Hf2ZrTiSe8 (I-4)

Hf2ZrTiSe8 was modelled from HfO2 (P42/nmc) by replacing 50% of the Hf by Zr in an ordered pattern, then replacing 50% of the Zr by Ti in an ordered pattern, then replacing O by Se.

Method
Structure relaxed by PBEsol in the program GPAW. Also run on that structure: the hybrid PBE0 (VASP). Relaxed separately: local-orbital PBE+U (SIESTA; U = 3.5 eV on Ti 3d).

Computing times, on virtual CPUs of a shared server
Method | k-points | One run
PBEsol (GPAW) | 6×6×6 | 4.6 min on 8 CPUs
PBE+U (SIESTA) | 6×6×6 | not given
r2SCAN (VASP) | 6×6×6 | not given
PBE0 (VASP) | 3×3×3 | not given
One run is the wall time to compute the 12-atom cell from scratch, at fixed geometry with those k-points, plus any analysis of its bands, orbitals and charges, which differs between methods.

A machine-learned potential finds that this structure, once disturbed, distorts and gains at least 179 meV per atom. The PBE0 k-mesh misses a band edge, which was reached by a step of 0.13 eV along the PBEsol bands.

Structure
{"space_group": "I-4 (No. 82)", "abc_angstrom": [6.429, 6.429, 13.282], "angles": [90, 90, 90], "sites": [["Se", "8g", 0.2384, 0.2815, 0.1545], ["Se", "8g", 0.3053, 0.2025, 0.4077], ["Ti", "2c", 0, 0.5, 0.25], ["Hf", "2d", 0.5, 0, 0.25], ["Hf", "2a", 0, 0, 0], ["Zr", "2b", 0, 0, 0.5]]}

Hf has 8 Se at 2.59 to 3.14 Å; Zr has 8 Se at 2.65 to 3.00 Å; Ti has 4 Se at 2.44 Å.

Properties
Property | PBEsol | PBE0 | PBE+U
Band gap (eV) | 0.21 | 1.65 | 0.58
Formation energy (eV/atom) | −1.012 | n/a | n/a
Volume per atom (Å³) | 22.87 | n/a | 24.35
Harmonic-mean hole mass (m_e) | n/a | n/a | 0.41

The PBEsol gap is so narrow that the bands may be crossed or inverted.

Stability
At 0 K, the machine-learned potential SevenNet-l3i5 finds it unstable, with imaginary vibration at the zone centre (down to 36i cm⁻¹).